Relaxed structures: MgAg2GeO4

Films of MgAg2GeO4 with (100) faces were cut to different thicknesses. Each has the bulk's composition, and bare surfaces. Indices refer to the conventional cell of the ordered crystal (I-4). The in-plane lattice was held at the bulk's, and all atoms relaxed.

MgAg2GeO4 (I-4), relaxed in PBEsol:
{"group": "I-4", "cell": {"a": 4.994, "c": 8.731}, "sites": [["Ag", "2a", 0, 0, 0], ["Ag", "2d", 0, 0.5, 0.75], ["Ge", "2c", 0, 0.5, 0.25], ["Mg", "2b", 0, 0, 0.5], ["O", "8g", 0.1685, 0.266, 0.3674]]}

The (100) surface of MgAg2GeO4 (I-4), 5.0 Å film, relaxed in PBEsol:
16
Lattice="4.9938 0 0 0 8.7313 0 0 0 17.8337" pbc="T T F"
O 1.285 7.116 6.843
O 4.462 4.817 7.188
Ag 0.542 3.077 7.611
Mg 2.347 8.456 7.617
Ge 0.097 6.347 7.821
O 1.715 1.454 8.343
O 3.866 7.525 8.268
Ag 2.558 4.865 8.351
Ag 4.933 0.499 9.483
O 0.782 5.82 9.491
O 3.624 3.159 9.566
Ge 2.399 1.981 10.013
Mg 0.15 4.091 10.217
Ag 1.955 7.442 10.223
O 3.028 0.451 10.646
O 1.212 2.751 10.991

The (100) surface of MgAg2GeO4 (I-4), 7.5 Å film, relaxed in PBEsol:
24
Lattice="4.9938 0 0 0 8.7313 0 0 0 20.3306" pbc="T T F"
O 1.105 7.431 6.722
O 4.426 4.881 6.821
Ge 0.048 6.369 7.573
Ag 0.443 2.984 7.718
Mg 2.271 8.448 7.798
Ag 2.577 4.787 7.882
O 3.854 7.502 8.371
O 1.655 1.223 8.878
O 0.915 5.616 8.982
O 3.7 3.146 9.343
Ge 2.497 2.168 10.165
Mg 0 4.362 10.165
Ag 2.497 6.78 10.165
Ag 0 8.521 10.165
O 1.293 3.146 10.987
O 4.079 5.616 11.349
O 3.339 1.223 11.452
O 1.14 7.502 11.96
Ag 2.416 4.787 12.449
Mg 2.723 8.448 12.533
Ag 4.551 2.984 12.613
Ge 4.946 6.369 12.757
O 0.567 4.881 13.51
O 3.888 7.431 13.608

The (100) surface of MgAg2GeO4 (I-4), 7.5 Å film, relaxed in r2SCAN:
24
Lattice="5.0549 0 0 0 8.5965 0 0 0 20.3306" pbc="T T F"
O 1.126 7.344 6.729
O 4.493 4.832 6.77
Ge 0.045 6.291 7.548
Ag 0.395 2.903 7.677
Ag 2.585 4.676 7.78
Mg 2.339 8.331 7.757
O 3.896 7.378 8.333
O 1.719 1.19 8.884
O 0.902 5.527 8.942
O 3.743 3.116 9.374
Ge 2.527 2.146 10.165
Mg 0 4.318 10.165
Ag 2.527 6.584 10.165
Ag 0 8.423 10.165
O 1.312 3.116 10.957
O 3.336 1.19 11.447
O 4.153 5.527 11.389
O 1.159 7.378 11.997
Ag 2.47 4.676 12.551
Mg 2.716 8.331 12.574
Ag 4.66 2.903 12.653
Ge 5.01 6.291 12.783
O 0.562 4.832 13.56
O 3.929 7.344 13.602

The (100) surface of MgAg2GeO4 (I-4), 10.0 Å film, relaxed in PBEsol:
32
Lattice="4.9938 0 0 0 8.7313 0 0 0 22.8275" pbc="T T F"
O 1.249 7.404 6.712
O 4.539 4.926 6.893
Ag 0.574 3.131 7.61
Ge 0.165 6.422 7.61
Mg 2.367 8.508 7.741
Ag 2.676 4.918 8.01
O 3.916 7.532 8.312
O 1.776 1.475 8.496
O 0.971 5.777 9.132
O 3.844 3.27 9.385
Ge 2.56 2.219 9.907
Ag 4.855 8.151 10.192
Mg 0.096 4.441 10.288
Ag 2.655 6.29 10.581
O 1.42 3.155 10.912
O 3.205 0.962 10.99
O 4.286 5.328 11.838
O 1.077 7.521 11.916
Ag 4.835 1.924 12.246
Mg 2.401 0.076 12.539
Ag 2.636 3.786 12.636
Ge 4.931 6.584 12.921
O 3.646 7.636 13.443
O 1.526 1.411 13.696
O 0.721 5.841 14.332
O 3.575 3.167 14.515
Ag 4.814 0.552 14.818
Mg 0.13 4.142 15.086
Ge 2.332 2.057 15.217
Ag 1.923 7.497 15.217
O 2.952 0.56 15.934
O 1.248 3.039 16.116

The (100) surface of MgAg2GeO4 (I-4), 10.0 Å film, relaxed in r2SCAN:
32
Lattice="5.0549 0 0 0 8.5965 0 0 0 22.8275" pbc="T T F"
O 4.51 4.846 6.842
O 1.086 7.355 6.79
Ag 0.421 2.982 7.614
Ge 0.042 6.298 7.644
Mg 2.335 8.34 7.764
Ag 2.572 4.741 7.854
O 3.832 7.331 8.397
O 1.703 1.363 8.649
O 0.891 5.61 9.083
O 3.783 3.218 9.401
Ge 2.543 2.166 10.004
Ag 0.084 8.42 10.068
Mg 0.054 4.32 10.284
Ag 2.732 6.351 10.374
O 3.275 0.941 11.035
O 1.388 3.086 10.967
O 4.307 5.239 11.793
O 1.139 7.384 11.861
Mg 2.473 0.022 12.543
Ag 4.85 2.053 12.453
Ag 2.444 4.122 12.76
Ge 5.039 6.464 12.824
O 3.799 7.516 13.427
O 1.637 1.311 13.745
O 0.825 5.661 14.178
O 3.751 3.033 14.43
Ag 5.01 0.443 14.973
Mg 0.193 4.042 15.063
Ge 2.486 2 15.183
Ag 2.107 7.28 15.213
O 3.072 0.548 15.986
O 1.442 3.057 16.038

The (100) surface of MgAg2GeO4 (I-4), 12.5 Å film, relaxed in PBEsol:
40
Lattice="4.9938 0 0 0 8.7313 0 0 0 25.3244" pbc="T T F"
O 1.124 7.36 6.759
O 4.401 4.875 6.893
Ge 0.046 6.352 7.647
Ag 0.427 3.054 7.7
Mg 2.263 8.455 7.776
Ag 2.551 4.84 7.985
O 3.84 7.516 8.361
O 1.632 1.355 8.679
O 0.861 5.639 9.111
O 3.678 3.226 9.413
Ag 0.071 8.623 10.017
Ge 2.483 2.138 10.064
Ag 2.615 6.758 10.224
Mg 4.981 4.351 10.309
O 1.282 3.042 11.027
O 3.269 0.973 11.135
O 4.086 5.535 11.58
O 1.134 7.648 11.809
Mg 2.497 0.036 12.662
Ag 0 2.149 12.662
Ag 2.497 4.197 12.662
Ge 0 6.594 12.662
O 3.86 7.648 13.515
O 0.908 5.535 13.744
O 1.725 0.973 14.189
O 3.712 3.042 14.298
Mg 0.013 4.351 15.015
Ag 2.378 6.758 15.1
Ge 2.51 2.138 15.26
Ag 4.922 8.623 15.307
O 1.316 3.226 15.912
O 4.133 5.639 16.213
O 3.362 1.355 16.645
O 1.154 7.516 16.963
Ag 2.443 4.84 17.339
Mg 2.731 8.455 17.548
Ag 4.567 3.054 17.625
Ge 4.948 6.352 17.677
O 0.593 4.875 18.431
O 3.87 7.36 18.565

The (100) surface of MgAg2GeO4 (I-4), 12.5 Å film, relaxed in r2SCAN:
40
Lattice="5.0549 0 0 0 8.5965 0 0 0 25.3244" pbc="T T F"
O 1.128 7.298 6.749
O 4.495 4.818 6.808
Ag 0.406 2.956 7.639
Ge 0.048 6.27 7.598
Mg 2.339 8.339 7.712
Ag 2.573 4.717 7.829
O 3.871 7.367 8.314
O 1.71 1.316 8.686
O 0.872 5.544 9.034
O 3.73 3.197 9.409
Ag 0.048 8.523 9.981
Ge 2.529 2.127 10.059
Ag 2.621 6.553 10.223
Mg 0.012 4.297 10.269
O 1.315 3.019 10.988
O 3.298 0.982 11.151
O 4.193 5.456 11.56
O 1.142 7.549 11.822
Mg 2.527 0.032 12.662
Ag 0 2.033 12.662
Ag 2.527 4.185 12.662
Ge 0 6.515 12.662
O 3.913 7.549 13.502
O 0.862 5.456 13.764
O 1.757 0.982 14.173
O 3.74 3.019 14.336
Mg 5.043 4.297 15.056
Ag 2.434 6.553 15.101
Ge 2.526 2.127 15.266
Ag 5.007 8.523 15.343
O 1.325 3.197 15.915
O 4.183 5.544 16.29
O 3.345 1.316 16.638
O 1.184 7.367 17.01
Ag 2.482 4.717 17.495
Mg 2.715 8.339 17.613
Ag 4.649 2.956 17.686
Ge 5.007 6.27 17.726
O 0.56 4.818 18.516
O 3.927 7.298 18.575
